Relaxed structures: PdSe2

Superlattices of PdSe2 and PtSe2 were built with (100) interfaces. Each has n planes of Pd and then n of Pt, and n was varied. Each stands free: its atoms and lattice relaxed, so the two kinds of layer share one in-plane lattice. The two pure crystals are given unstrained, in the same structure.

PdPtSe4 (P21/c), 1 + 1 superlattice, unstable to distortion according to a learned potential, relaxed in PBEsol (VASP):
{"group": "P2_1/c", "cell": {"a": 6.145, "b": 6.135, "c": 6.134, "beta": 90.62}, "sites": [["Pd", "2d", 0.5, 0, 0.5], ["Pt", "2a", 0, 0, 0], ["Se", "4e", 0.1256, 0.128, 0.6288], ["Se", "4e", 0.3767, 0.6214, 0.6208]]}

PdPtSe4 (Pca21), 2 + 2 superlattice, relaxed in r2SCAN (GPAW):
{"group": "Pca2_1", "cell": {"a": 6.252, "b": 12.326, "c": 6.227}, "sites": [["Pd", "4a", 0.0017, 0.3757, 0.0029], ["Pt", "4a", 0.0018, 0.1244, 0.4968], ["Se", "4a", 0.1104, 0.431, 0.3891], ["Se", "4a", 0.1154, 0.6847, 0.113], ["Se", "4a", 0.1248, 0.9369, 0.3725], ["Se", "4a", 0.1274, 0.1864, 0.1257]]}
